Relaxed structures: Nb5CrMn4

Films of Nb5CrMn4 with (110) faces were cut to different thicknesses. Each has the bulk's composition, and bare surfaces. The in-plane lattice was held at the bulk's, and all atoms relaxed.

The (110) surface of Nb5CrMn4 (P4/mmm), 6.4 Å film, spin-polarized, relaxed in r2SCAN:
30
Lattice="15.3313 0 0 0 4.3271 0 0 0 17.2894" pbc="T T F"
Nb 0 2.164 6.282
Nb 3.09 2.164 6.292
Nb 6.185 2.164 6.305
Nb 9.146 2.164 6.305
Nb 12.241 2.164 6.292
Mn 4.605 0 6.533
Cr 7.666 0 6.534
Mn 10.726 0 6.533
Mn 1.539 0 6.554
Mn 13.792 0 6.554
Nb 0 0 8.645
Nb 3.09 0 8.645
Nb 6.152 0 8.645
Nb 9.179 0 8.645
Nb 12.241 0 8.645
Mn 1.555 2.164 8.645
Mn 4.626 2.164 8.645
Cr 7.666 2.164 8.645
Mn 10.706 2.164 8.645
Mn 13.777 2.164 8.645
Mn 1.539 0 10.735
Mn 13.792 0 10.735
Mn 4.605 0 10.756
Cr 7.666 0 10.756
Mn 10.726 0 10.756
Nb 0 2.164 11.008
Nb 3.09 2.164 10.998
Nb 6.185 2.164 10.984
Nb 9.146 2.164 10.984
Nb 12.241 2.164 10.998

The (110) surface of Nb5CrMn4 (P4/mmm), 6.4 Å film, spin-polarized, relaxed in PBEsol:
30
Lattice="15.1875 0 0 0 4.2894 0 0 0 17.2894" pbc="T T F"
Nb 0 2.145 6.446
Nb 3.021 2.145 6.446
Nb 6.07 2.145 6.43
Nb 9.117 2.145 6.43
Nb 12.167 2.145 6.446
Mn 4.538 0 6.641
Cr 7.594 0 6.595
Mn 10.649 0 6.641
Mn 1.518 0 6.655
Mn 13.669 0 6.655
Nb 0 0 8.645
Nb 3.03 0 8.645
Nb 6.06 0 8.645
Nb 9.128 0 8.645
Nb 12.157 0 8.645
Mn 1.512 2.145 8.645
Mn 4.528 2.145 8.645
Cr 7.594 2.145 8.645
Mn 10.659 2.145 8.645
Mn 13.675 2.145 8.645
Mn 1.518 0 10.634
Mn 4.538 0 10.649
Mn 10.649 0 10.649
Mn 13.669 0 10.634
Cr 7.594 0 10.695
Nb 0 2.145 10.843
Nb 3.021 2.145 10.844
Nb 12.167 2.145 10.844
Nb 6.07 2.145 10.86
Nb 9.117 2.145 10.86

The (110) surface of Nb5CrMn4 (P4/mmm), 8.6 Å film, spin-polarized, relaxed in r2SCAN:
40
Lattice="15.3313 0 0 0 4.3271 0 0 0 19.4342" pbc="T T F"
Nb 0 2.164 6.404
Nb 3.065 2.164 6.398
Nb 6.162 2.164 6.354
Nb 9.17 2.164 6.354
Nb 12.266 2.164 6.398
Mn 1.531 0 6.497
Mn 4.58 0 6.484
Cr 7.666 0 6.504
Mn 10.751 0 6.484
Mn 13.801 0 6.497
Nb 6.116 0 8.643
Nb 9.216 0 8.643
Mn 1.527 2.164 8.589
Mn 4.578 2.164 8.579
Cr 7.666 2.164 8.583
Mn 10.753 2.164 8.579
Mn 13.804 2.164 8.589
Nb 0 0 8.659
Nb 3.05 0 8.658
Nb 12.281 0 8.658
Mn 1.527 0 10.846
Mn 13.804 0 10.846
Nb 0 2.164 10.775
Nb 3.05 2.164 10.776
Nb 6.116 2.164 10.791
Nb 9.216 2.164 10.791
Nb 12.281 2.164 10.776
Mn 4.578 0 10.855
Cr 7.666 0 10.851
Mn 10.753 0 10.855
Mn 1.531 2.164 12.937
Cr 7.666 2.164 12.93
Mn 13.801 2.164 12.937
Nb 0 0 13.031
Nb 3.065 0 13.036
Nb 12.266 0 13.036
Mn 4.58 2.164 12.95
Mn 10.751 2.164 12.95
Nb 6.162 0 13.08
Nb 9.17 0 13.08

The (110) surface of Nb5CrMn4 (P4/mmm), 8.6 Å film, spin-polarized, relaxed in PBEsol:
40
Lattice="15.1875 0 0 0 4.2894 0 0 0 19.4342" pbc="T T F"
Nb 0 2.145 6.476
Nb 3.016 2.145 6.475
Nb 6.049 2.145 6.46
Nb 9.138 2.145 6.46
Nb 12.171 2.145 6.475
Cr 7.594 0 6.592
Mn 1.519 0 6.676
Mn 4.543 0 6.664
Mn 10.644 0 6.664
Mn 13.668 0 6.676
Nb 0 0 8.643
Nb 3.029 0 8.646
Nb 6.062 0 8.644
Nb 9.125 0 8.644
Nb 12.158 0 8.646
Mn 1.512 2.145 8.623
Mn 4.532 2.145 8.623
Cr 7.594 2.145 8.608
Mn 10.656 2.145 8.623
Mn 13.676 2.145 8.623
Mn 1.512 0 10.812
Mn 4.532 0 10.811
Cr 7.594 0 10.827
Mn 10.656 0 10.811
Mn 13.676 0 10.812
Nb 0 2.145 10.791
Nb 3.029 2.145 10.789
Nb 6.062 2.145 10.79
Nb 9.125 2.145 10.79
Nb 12.158 2.145 10.789
Mn 1.519 2.145 12.758
Mn 4.543 2.145 12.77
Cr 7.594 2.145 12.842
Mn 10.644 2.145 12.77
Mn 13.668 2.145 12.758
Nb 0 0 12.958
Nb 3.016 0 12.959
Nb 6.049 0 12.975
Nb 9.138 0 12.975
Nb 12.171 0 12.959
